Relaxed structures: Ba2MgAl3Ge4

In Ba2MgAl3Ge4, one Al atom in 9 (5-fold site) was replaced by Ga, Cd or Pb. All runs used one cell of 30 atoms, in which the atoms and the lattice relaxed.

Ba2MgAl3Ge4 (C222), relaxed in r2SCAN:
{"group": "C222", "cell": {"a": 6.728, "b": 6.75, "c": 10.288}, "sites": [["Al", "2b", 0, 0.5, 0], ["Al", "4k", 0.25, 0.25, 0.3865], ["Ba", "4k", 0.25, 0.25, 0.7396], ["Ge", "2c", 0, 0.5, 0.5], ["Ge", "2d", 0, 0, 0.5], ["Ge", "4k", 0.25, 0.25, 0.1322], ["Mg", "2a", 0, 0, 0]]}

Ba2MgAl3Ge4 (C222), relaxed in PBEsol:
{"group": "C222", "cell": {"a": 6.674, "b": 6.692, "c": 10.184}, "sites": [["Al", "2b", 0, 0.5, 0], ["Al", "4k", 0.25, 0.25, 0.3857], ["Ba", "4k", 0.25, 0.25, 0.7398], ["Ge", "2c", 0, 0.5, 0.5], ["Ge", "2d", 0, 0, 0.5], ["Ge", "4k", 0.25, 0.25, 0.1325], ["Mg", "2a", 0, 0, 0]]}

Ba2MgAl3Ge4 (C222), relaxed in HSE06:
{"group": "C222", "cell": {"a": 6.724, "b": 6.746, "c": 10.276}, "sites": [["Al", "2b", 0, 0.5, 0], ["Al", "4k", 0.25, 0.25, 0.3858], ["Ba", "4k", 0.25, 0.25, 0.7395], ["Ge", "2c", 0, 0.5, 0.5], ["Ge", "2d", 0, 0, 0.5], ["Ge", "4k", 0.25, 0.25, 0.1325], ["Mg", "2a", 0, 0, 0]]}

Ba2MgAl3Ge4 (C222), relaxed in HISS:
{"group": "C222", "cell": {"a": 6.701, "b": 6.725, "c": 10.241}, "sites": [["Al", "2b", 0, 0.5, 0], ["Al", "4k", 0.25, 0.25, 0.3857], ["Ba", "4k", 0.25, 0.25, 0.7392], ["Ge", "2c", 0, 0.5, 0.5], ["Ge", "2d", 0, 0, 0.5], ["Ge", "4k", 0.25, 0.25, 0.1327], ["Mg", "2a", 0, 0, 0]]}

Ga substituting for Al (5-fold site) in Ba2MgAl3Ge4 (C222), 1 in 9, relaxed in r2SCAN:
30
Lattice="-4.7643 -4.7703 0 0 0 -10.3017 9.5149 -4.7566 0" pbc="T T T"
Mg 4.748 -9.521 -10.296
Al 2.391 -7.147 -10.293
Al 7.115 -7.141 -10.293
Mg 4.758 -4.768 -10.296
Ge -2.385 -4.766 -8.939
Ge 2.376 -4.765 -8.939
Ge 7.135 -4.759 -8.931
Ba -0.017 -7.138 -7.645
Ba 4.753 -7.144 -7.571
Ba 0.008 -2.394 -7.645
Al -2.388 -4.764 -6.32
Al 2.379 -4.768 -6.32
Al 7.135 -4.759 -6.311
Ge -0.005 -4.766 -5.159
Ge 2.378 -2.381 -5.16
Ge 2.345 -7.148 -5.15
Ge 4.755 -4.728 -5.15
Ge -2.354 -2.384 -5.15
Ge 0 -0.033 -5.15
Al -0.015 -7.138 -3.979
Ga 4.753 -7.144 -3.972
Al 0.006 -2.393 -3.979
Ba -2.402 -4.753 -2.693
Ba 2.393 -4.779 -2.693
Ba 7.135 -4.759 -2.694
Ge 4.753 -7.144 -1.35
Ge -0.004 -2.381 -1.363
Ge 4.76 -2.38 -1.363
Mg -0.005 -4.766 -0.014
Al 2.378 -2.381 -0.01

Ga substituting for Al (5-fold site) in Ba2MgAl3Ge4 (C222), 1 in 9, relaxed in PBEsol:
30
Lattice="-4.7266 -4.7306 0 0 0 -10.1967 9.4356 -4.713 0" pbc="T T T"
Mg 4.706 -9.436 -10.193
Al 2.366 -7.085 -10.191
Al 7.058 -7.078 -10.191
Mg 4.717 -4.726 -10.193
Ge -2.366 -4.726 -8.846
Ge 2.355 -4.723 -8.846
Ge 7.075 -4.716 -8.838
Ba -0.018 -7.078 -7.567
Ba 0.006 -2.371 -7.567
Ba 4.712 -7.081 -7.501
Al -2.371 -4.722 -6.266
Al 2.36 -4.727 -6.266
Al 7.075 -4.716 -6.257
Ge 2.331 -7.086 -5.095
Ge -0.006 -4.725 -5.108
Ge 4.715 -4.695 -5.095
Ge -2.342 -2.364 -5.095
Ge 2.357 -2.359 -5.108
Ge -0.001 -0.024 -5.095
Al -0.015 -7.079 -3.928
Ga 4.712 -7.081 -3.924
Al 0.004 -2.371 -3.928
Ba -2.38 -4.715 -2.662
Ba 2.368 -4.734 -2.662
Ba 7.075 -4.716 -2.662
Ge -0.006 -2.36 -1.35
Ge 4.721 -2.359 -1.35
Ge 4.712 -7.081 -1.347
Mg -0.006 -4.725 -0.011
Al 2.357 -2.359 -0.008

Ga substituting for Al (5-fold site) in Ba2MgAl3Ge4 (C222), 1 in 9, relaxed in HSE06:
30
Lattice="-4.763 -4.7679 0 0 0 -10.2887 9.5113 -4.7532 0" pbc="T T T"
Mg 4.746 -9.516 -10.285
Al 2.384 -7.142 -10.283
Al 7.117 -7.137 -10.283
Mg 4.756 -4.763 -10.285
Ge -2.385 -4.763 -8.924
Ge 2.375 -4.763 -8.924
Ge 7.132 -4.756 -8.917
Ba -0.017 -7.135 -7.632
Ba 4.751 -7.14 -7.567
Ba 0.007 -2.391 -7.632
Al -2.388 -4.761 -6.32
Al 2.378 -4.765 -6.32
Al 7.132 -4.756 -6.313
Ge -0.005 -4.763 -5.152
Ge 2.377 -2.379 -5.153
Ge 2.348 -7.143 -5.143
Ge 4.753 -4.731 -5.143
Ge -2.357 -2.383 -5.143
Ge 0 -0.028 -5.143
Al -0.014 -7.136 -3.965
Ga 4.751 -7.14 -3.961
Al 0.004 -2.39 -3.965
Ba -2.396 -4.755 -2.689
Ba 2.386 -4.771 -2.689
Ba 7.132 -4.756 -2.689
Ge 4.751 -7.14 -1.355
Ge -0.004 -2.38 -1.364
Ge 4.757 -2.378 -1.364
Mg -0.005 -4.763 -0.011
Al 2.377 -2.379 -0.008

Ga substituting for Al (5-fold site) in Ba2MgAl3Ge4 (C222), 1 in 9, relaxed in HISS:
30
Lattice="-4.7438 -4.7499 0 0 0 -10.2517 9.4781 -4.7404 0" pbc="T T T"
Mg 4.732 -9.485 -10.249
Al 2.377 -7.119 -10.247
Al 7.095 -7.115 -10.247
Mg 4.74 -4.749 -10.249
Ge -2.375 -4.746 -8.891
Ge 2.368 -4.748 -8.891
Ge 7.108 -4.742 -8.885
Ba -0.014 -7.111 -7.601
Ba 0.008 -2.382 -7.601
Ba 4.736 -7.117 -7.538
Al -2.377 -4.744 -6.297
Al 2.37 -4.75 -6.297
Al 7.108 -4.742 -6.291
Ge 2.347 -7.121 -5.123
Ge -0.003 -4.747 -5.133
Ge 4.737 -4.72 -5.123
Ge -2.353 -2.373 -5.123
Ge 2.369 -2.372 -5.134
Ge 0 -0.023 -5.123
Al -0.009 -7.114 -3.95
Al 0.003 -2.38 -3.95
Ga 4.736 -7.117 -3.945
Ba 2.379 -4.756 -2.682
Ba -2.385 -4.738 -2.682
Ba 7.108 -4.742 -2.682
Ge 4.736 -7.117 -1.357
Ge -0.003 -2.372 -1.361
Ge 4.74 -2.371 -1.361
Mg -0.003 -4.747 -0.01
Al 2.369 -2.372 -0.006

Cd substituting for Al (5-fold site) in Ba2MgAl3Ge4 (C222), 1 in 9, relaxed in r2SCAN:
30
Lattice="-4.7586 -4.7597 0 0 0 -10.3914 9.533 -4.7755 0" pbc="T T T"
Al 2.426 -7.15 -10.358
Al 7.118 -7.155 -10.358
Mg 4.773 -4.769 -10.361
Mg 9.529 -4.777 -10.361
Ge -2.368 -4.774 -9.008
Ge 2.379 -4.756 -9.008
Ge 7.151 -4.773 -8.989
Ba -0.007 -7.124 -7.718
Ba 0.018 -2.406 -7.718
Ba 4.772 -7.153 -7.607
Al -2.375 -4.772 -6.39
Al 2.385 -4.758 -6.39
Al 7.151 -4.773 -6.391
Ge 2.296 -7.142 -5.244
Ge 0.005 -4.765 -5.207
Ge 4.767 -4.669 -5.24
Ge -2.285 -2.388 -5.244
Ge 2.385 -2.385 -5.205
Ge 0.002 -0.101 -5.24
Cd 4.772 -7.153 -3.951
Al -0.009 -7.126 -4.011
Al 0.02 -2.403 -4.011
Ba -2.392 -4.753 -2.729
Ba 2.402 -4.777 -2.729
Ba 7.151 -4.773 -2.728
Ge -0.011 -2.376 -1.38
Ge 4.78 -2.394 -1.38
Ge 4.772 -7.153 -1.258
Mg 0.005 -4.765 -0.022
Al 2.385 -2.385 -0.025

Cd substituting for Al (5-fold site) in Ba2MgAl3Ge4 (C222), 1 in 9, relaxed in PBEsol:
30
Lattice="-4.7098 -4.7148 0 0 0 -10.2947 9.4458 -4.7409 0" pbc="T T T"
Al 2.398 -7.089 -10.263
Al 7.065 -7.099 -10.263
Mg 4.729 -4.73 -10.269
Mg -0.002 -0.002 -10.269
Ge -2.342 -4.732 -8.922
Ge 2.359 -4.715 -8.922
Ge 7.087 -4.737 -8.908
Ba 0 -7.065 -7.649
Ba 4.732 -7.094 -7.551
Ba 0.018 -2.383 -7.649
Al -2.35 -4.726 -6.34
Al 2.368 -4.721 -6.34
Al 7.087 -4.737 -6.343
Ge 2.295 -7.085 -5.193
Ge 0.009 -4.724 -5.158
Ge 4.727 -4.648 -5.188
Ge -2.277 -2.362 -5.193
Ge 2.364 -2.366 -5.157
Ge 0 -0.084 -5.188
Al 0.002 -7.07 -3.959
Al 0.015 -2.377 -3.959
Cd 4.732 -7.094 -3.909
Ba -2.362 -4.715 -2.697
Ba 2.379 -4.732 -2.697
Ba 7.087 -4.737 -2.692
Ge 0.029 -7.092 -1.368
Ge -0.011 -2.355 -1.368
Ge 4.732 -7.094 -1.262
Mg 0.009 -4.724 -0.02
Al 2.364 -2.366 -0.02

Cd substituting for Al (5-fold site) in Ba2MgAl3Ge4 (C222), 1 in 9, relaxed in HSE06:
30
Lattice="-4.754 -4.7546 0 0 0 -10.3884 9.5313 -4.7777 0" pbc="T T T"
Al 7.121 -7.155 -10.354
Al 2.425 -7.148 -10.354
Mg 4.773 -4.768 -10.359
Mg 9.528 -4.78 -10.359
Ge -2.364 -4.771 -9.002
Ge 2.38 -4.754 -9.002
Ge 7.15 -4.774 -8.985
Ba -0.003 -7.12 -7.716
Ba 0.019 -2.405 -7.716
Ba 4.773 -7.151 -7.611
Al -2.372 -4.769 -6.397
Al 2.387 -4.756 -6.397
Al 7.15 -4.774 -6.398
Ge 2.301 -7.139 -5.245
Ge 0.008 -4.762 -5.205
Ge 4.769 -4.671 -5.24
Ge -2.286 -2.385 -5.245
Ge 2.385 -2.385 -5.202
Ge 0.001 -0.099 -5.24
Al -0.003 -7.124 -3.999
Al 0.019 -2.401 -3.999
Cd 4.773 -7.151 -3.942
Ba -2.383 -4.755 -2.727
Ba 2.399 -4.769 -2.727
Ba 7.15 -4.774 -2.724
Ge 0.028 -7.15 -1.382
Ge -0.012 -2.375 -1.382
Ge 4.773 -7.151 -1.26
Mg 0.008 -4.762 -0.02
Al 2.385 -2.385 -0.023

Cd substituting for Al (5-fold site) in Ba2MgAl3Ge4 (C222), 1 in 9, relaxed in HISS:
30
Lattice="-4.7413 -4.7412 0 0 0 -10.3532 9.4982 -4.7569 0" pbc="T T T"
Al 2.416 -7.123 -10.319
Al 7.092 -7.127 -10.319
Mg 9.494 -4.759 -10.324
Mg 4.756 -4.75 -10.324
Ge -2.36 -4.756 -8.968
Ge 7.125 -4.754 -8.951
Ge 2.37 -4.737 -8.968
Ba -0.008 -7.095 -7.684
Ba 0.018 -2.398 -7.684
Ba 4.754 -7.125 -7.576
Al -2.365 -4.756 -6.372
Al 7.125 -4.754 -6.374
Al 2.376 -4.737 -6.372
Ge 2.289 -7.113 -5.227
Ge 0.005 -4.746 -5.188
Ge 4.75 -4.652 -5.223
Ge -2.278 -2.38 -5.227
Ge 2.376 -2.376 -5.185
Ge 0.002 -0.1 -5.223
Al -0.009 -7.098 -3.99
Al 0.019 -2.395 -3.99
Cd 4.754 -7.125 -3.93
Ba 2.389 -4.752 -2.725
Ba 7.125 -4.754 -2.723
Ba -2.378 -4.741 -2.725
Ge 0.023 -7.126 -1.381
Ge -0.013 -2.367 -1.381
Ge 4.754 -7.125 -1.259
Mg 0.005 -4.746 -0.02
Al 2.376 -2.376 -0.023

Pb substituting for Al (5-fold site) in Ba2MgAl3Ge4 (C222), 1 in 9, relaxed in r2SCAN:
30
Lattice="-4.8063 -4.8067 0 0 0 -10.4155 9.5975 -4.7917 0" pbc="T T T"
Mg 4.803 -4.78 -10.361
Mg -0.007 -0.017 -10.361
Al 2.43 -7.202 -10.349
Al 7.157 -7.194 -10.349
Ge -2.396 -4.817 -9.045
Ge 2.386 -4.786 -9.045
Ge 7.197 -4.794 -9.007
Ba -0.053 -7.146 -7.807
Ba 0.043 -2.457 -7.807
Ba 4.794 -7.198 -7.621
Al -2.404 -4.816 -6.414
Al 2.394 -4.788 -6.414
Al 7.197 -4.794 -6.396
Ge 2.172 -7.188 -5.296
Ge 4.789 -4.57 -5.293
Ge -2.182 -2.415 -5.296
Ge 0.007 -0.227 -5.293
Ge -0.005 -4.802 -5.234
Ge 2.398 -2.398 -5.234
Pb 4.794 -7.198 -3.984
Al -0.062 -7.145 -3.994
Al 0.052 -2.459 -3.994
Ba -2.413 -4.803 -2.715
Ba 2.403 -4.801 -2.715
Ba 7.197 -4.794 -2.719
Ge -0.007 -2.396 -1.365
Ge 4.803 -2.401 -1.365
Ge 4.794 -7.198 -1.117
Mg -0.005 -4.802 -0.031
Al 2.398 -2.398 -0.029

Pb substituting for Al (5-fold site) in Ba2MgAl3Ge4 (C222), 1 in 9, relaxed in PBEsol:
30
Lattice="-4.7631 -4.7681 0 0 0 -10.3162 9.5124 -4.7543 0" pbc="T T T"
Al 2.393 -7.143 -10.251
Al 7.11 -7.138 -10.251
Mg 4.759 -4.74 -10.266
Mg -0.005 -0.019 -10.266
Ge -2.374 -4.777 -8.957
Ge 2.365 -4.75 -8.957
Ge 7.133 -4.757 -8.924
Ba -0.054 -7.09 -7.732
Ba 0.045 -2.437 -7.732
Ba 4.752 -7.141 -7.558
Al -2.382 -4.774 -6.361
Al 2.373 -4.753 -6.361
Al 7.133 -4.757 -6.344
Ge 2.158 -7.132 -5.244
Ge -0.005 -4.763 -5.186
Ge 4.747 -4.539 -5.241
Ge -2.167 -2.395 -5.244
Ge 2.377 -2.379 -5.186
Ge 0.007 -0.219 -5.241
Al -0.063 -7.084 -3.937
Pb 4.752 -7.141 -3.948
Al 0.054 -2.443 -3.937
Ba -2.389 -4.769 -2.687
Ba 2.38 -4.758 -2.687
Ba 7.133 -4.757 -2.689
Ge -0.012 -2.376 -1.348
Ge 4.766 -2.383 -1.348
Ge 4.752 -7.141 -1.126
Mg -0.005 -4.763 -0.029
Al 2.377 -2.379 -0.022

Pb substituting for Al (5-fold site) in Ba2MgAl3Ge4 (C222), 1 in 9, relaxed in HSE06:
30
Lattice="-4.8085 -4.8079 0 0 0 -10.3871 9.6036 -4.7947 0" pbc="T T T"
Al 2.423 -7.204 -10.329
Al 7.172 -7.198 -10.329
Mg 4.805 -4.785 -10.338
Mg -0.005 -0.014 -10.338
Ge -2.399 -4.815 -9.019
Ge 2.39 -4.792 -9.019
Ge 7.202 -4.797 -8.987
Ba -0.055 -7.148 -7.79
Ba 0.046 -2.459 -7.79
Ba 4.797 -7.201 -7.605
Al -2.406 -4.814 -6.401
Al 2.397 -4.793 -6.401
Al 7.202 -4.797 -6.383
Ge 2.171 -7.192 -5.273
Ge 4.794 -4.569 -5.272
Ge -2.18 -2.415 -5.273
Ge 0.006 -0.23 -5.272
Ge -0.004 -4.804 -5.22
Ge 2.4 -2.4 -5.218
Pb 4.797 -7.201 -3.986
Al -0.065 -7.143 -3.966
Al 0.056 -2.464 -3.966
Ba -2.409 -4.811 -2.702
Ba 2.4 -4.796 -2.702
Ba 7.202 -4.797 -2.702
Ge -0.006 -2.397 -1.357
Ge 4.806 -2.402 -1.357
Ge 4.797 -7.201 -1.147
Mg -0.004 -4.804 -0.028
Al 2.4 -2.4 -0.024

Pb substituting for Al (5-fold site) in Ba2MgAl3Ge4 (C222), 1 in 9, relaxed in HISS:
30
Lattice="-4.7948 -4.7916 0 0 0 -10.3494 9.5735 -4.7756 0" pbc="T T T"
Al 2.418 -7.177 -10.293
Al 7.145 -7.171 -10.293
Mg 4.79 -4.768 -10.3
Mg -0.006 -0.013 -10.3
Ge -2.393 -4.797 -8.983
Ge 2.383 -4.776 -8.983
Ge 7.179 -4.778 -8.951
Ba -0.057 -7.122 -7.76
Ba 0.046 -2.451 -7.76
Ba 4.781 -7.174 -7.57
Al -2.4 -4.798 -6.377
Al 2.389 -4.775 -6.377
Al 7.179 -4.778 -6.356
Ge 4.778 -4.555 -5.25
Ge 0.007 -0.226 -5.25
Ge 2.166 -7.165 -5.25
Ge -0.005 -4.786 -5.202
Ge -2.176 -2.408 -5.25
Ge 2.392 -2.39 -5.2
Pb 4.781 -7.174 -3.973
Al -0.064 -7.119 -3.954
Al 0.053 -2.453 -3.954
Ba -2.403 -4.793 -2.696
Ba 2.392 -4.779 -2.696
Ba 7.179 -4.778 -2.696
Ge -0.005 -2.389 -1.356
Ge 4.789 -2.392 -1.356
Ge 4.781 -7.174 -1.152
Mg -0.005 -4.786 -0.028
Al 2.392 -2.39 -0.025
